Relaxed structures: WMoSe2Te2

One point defect at a time was put into WMoSe2Te2: Se vacancy (next to 3 Mo); W vacancy; Se-on-W antisite. The perfect cell has 24 atoms. Its lattice was held, and the atoms relaxed.

A neutral Se vacancy (next to 3 Mo) in WMoSe2Te2 (P3m1), 24-atom cell, relaxed in rev-vdW-DF2 (VASP):
{"group": "P3m1", "cell": {"a": 6.836, "c": 13.531}, "sites": [["Mo", "1c", "2/3", "1/3", 0.2579], ["Mo", "3d", 0.1714, 0.3429, 0.2568], ["Se", "1c", "2/3", "1/3", 0.8755], ["Se", "3d", 0.1664, 0.3328, 0.8757], ["Se", "3d", 0.3341, 0.167, 0.3759], ["Te", "1b", "1/3", "2/3", 0.1174], ["Te", "1c", "2/3", "1/3", 0.6156], ["Te", "3d", 0.1671, 0.3341, 0.6159], ["Te", "3d", 0.3288, 0.1644, 0.1204], ["W", "1b", "1/3", "2/3", 0.7555], ["W", "3d", 0.3334, 0.1667, 0.7548]]}

A neutral Se-on-W antisite in WMoSe2Te2 (P3m1), 24-atom cell, relaxed in rev-vdW-DF2 (VASP):
24
Lattice="6.8358 0 0 -3.4179 5.92 0 0 0 13.5312" pbc="T T T"
Te 1.72 2.949 1.549
Te -1.701 2.974 1.587
Te -0.012 5.898 1.587
Te 3.419 5.914 1.579
Mo 5.121 0.985 3.443
Mo 0.025 3.927 3.449
Mo 1.706 0.989 3.45
Mo 3.41 3.94 3.45
Se 1.718 2.949 5.086
Se -1.698 2.971 5.053
Se -0.008 5.898 5.053
Se 3.411 5.919 5.063
Te 4.826 1.155 7.875
Te 1.754 0.906 8.309
Te 3.506 3.941 8.309
Te 0.073 3.899 8.56
W 3.638 0.239 10.248
W 5.025 2.642 10.248
Se 6.215 0.353 10.325
W 1.941 2.821 10.296
Se 0.092 3.889 11.735
Se 1.832 0.91 11.866
Se 3.541 3.871 11.866
Se 4.923 1.099 12.331
